Orthorhombic GdAu2Sn4 from first principles

The starting structure is that of LaRh2Sn4 (Pnma), with La replaced by Gd, and Rh replaced by Au.

VASP relaxed the atoms and the lattice in PBE+U, with PBE PAW potentials (Sn_d, Gd, Au), a 520 eV cutoff, Gaussian smearing of 0.1 eV, U = 6 eV on Gd f and 2×6×3 k-points along the computed cell's own vectors. The spins are collinear and spin–orbit coupling is left out, so no moment has an orbital part. An atom's moment is the part within a sphere round it, so the atoms' moments needn't add up to the cell's. In a test, a search of spin orders like the one below ended with antiparallel spins for three in four known antiferromagnets, and with parallel ones for seven in eight ferromagnets.

Computing times, on virtual CPUs of a shared Intel Xeon server
Method | k-points | Work | Runs | Total CPU time
PBE+U (VASP) | 2×6×3 | 1 cell of 28 atoms, relaxed | 9 | 70 h
A total includes any relaxation, mostly from another method's geometry, and further runs for band edges, spin states, other properties or references, whose cells and meshes can differ.

The PBE+U formation energy is against the pure elements, each relaxed by the same method, and has no fitted corrections. In a test on known compounds, such values lay typically 0.05 eV per atom from measured enthalpies, and over 0.18 in one case of ten. It doesn't show whether the crystal is stable against other compounds.

Net spin moment of the 28-atom cell: PBE+U gives 29.52 μB
Formation energy: PBE+U gives −0.307 eV/atom
Volume: PBE+U gives 25.17 Å³ per atom

In PBE+U the state given has parallel spins, and no gap or one of under 0.1 eV. Its spins started with sizes of 7 μB on Gd. The crystal was first relaxed from a start with parallel spins, and two other patterns of signs were then tried at that geometry. The first state is the one given. The nearest other had antiparallel spins that cancel, and lay 4 meV per atom of Gd above it. So small a difference leaves the true order open. The relaxation kept the symmetry of the atoms and their starting spins. Any distortions of under 0.02 Å were then averaged out.

The crystal is orthorhombic, Pnma (No. 62), with a = 19.895 Å, b = 4.356 Å, c = 8.134 Å. These and the sites are of the conventional cell, and the computed one has 28 atoms.

Element | Site | Position | Spin moment in PBE+U (μB)
Sn | 4c | 0.1982, 1/4, 0.2901 | −0.01
Sn | 4c | 0.1670, 1/4, 0.6848 | 0.01
Sn | 4c | 0.0276, 1/4, 0.8708 | 0.00
Sn | 4c | 0.4320, 1/4, 0.0075 | 0.00
Gd | 4c | 0.1402, 3/4, 0.0279 | 6.97
Au | 4c | 0.0555, 1/4, 0.2486 | 0.00
Au | 4c | 0.2476, 3/4, 0.4685 | 0.00